Relaxed structures: TaW

In TaW, every Ta atom was replaced by V or Nb. Each began in the structure of TaW, and the atoms and the lattice relaxed within its symmetry.

TaW (Fd-3m), relaxed in optPBE-vdW (VASP):
{"group": "Fd-3m", "origin": 2, "cell": {"a": 6.493}, "sites": [["Ta", "8a", 0.125, 0.125, 0.125], ["W", "8b", 0.125, 0.125, 0.625]]}

TaW (Fd-3m), relaxed in LDA (GPAW):
{"group": "Fd-3m", "origin": 2, "cell": {"a": 6.364}, "sites": [["Ta", "8a", 0.125, 0.125, 0.125], ["W", "8b", 0.125, 0.125, 0.625]]}

VW (Fd-3m), relaxed in optPBE-vdW (VASP):
{"group": "Fd-3m", "origin": 2, "cell": {"a": 6.198}, "sites": [["V", "8a", 0.125, 0.125, 0.125], ["W", "8b", 0.125, 0.125, 0.625]]}

VW (Fd-3m), relaxed in LDA (GPAW):
{"group": "Fd-3m", "origin": 2, "cell": {"a": 6.073}, "sites": [["V", "8a", 0.125, 0.125, 0.125], ["W", "8b", 0.125, 0.125, 0.625]]}

NbW (Fd-3m), relaxed in optPBE-vdW (VASP):
{"group": "Fd-3m", "origin": 2, "cell": {"a": 6.484}, "sites": [["Nb", "8a", 0.125, 0.125, 0.125], ["W", "8b", 0.125, 0.125, 0.625]]}

NbW (Fd-3m), relaxed in LDA (GPAW):
{"group": "Fd-3m", "origin": 2, "cell": {"a": 6.354}, "sites": [["Nb", "8a", 0.125, 0.125, 0.125], ["W", "8b", 0.125, 0.125, 0.625]]}

VW (Fd-3m), held on the lattice of TaW, relaxed in r2SCAN (VASP):
{"group": "Fd-3m", "origin": 2, "cell": {"a": 6.456}, "sites": [["V", "8a", 0.125, 0.125, 0.125], ["W", "8b", 0.125, 0.125, 0.625]]}

VW (Fd-3m), held on the lattice of TaW, relaxed in PBEsol (VASP):
{"group": "Fd-3m", "origin": 2, "cell": {"a": 6.416}, "sites": [["V", "8a", 0.125, 0.125, 0.125], ["W", "8b", 0.125, 0.125, 0.625]]}

VW (Fd-3m), held on the lattice of TaW, relaxed in optPBE-vdW (VASP):
{"group": "Fd-3m", "origin": 2, "cell": {"a": 6.493}, "sites": [["V", "8a", 0.125, 0.125, 0.125], ["W", "8b", 0.125, 0.125, 0.625]]}

VW (Fd-3m), held on the lattice of TaW, relaxed in LDA (GPAW):
{"group": "Fd-3m", "origin": 2, "cell": {"a": 6.364}, "sites": [["V", "8a", 0.125, 0.125, 0.125], ["W", "8b", 0.125, 0.125, 0.625]]}
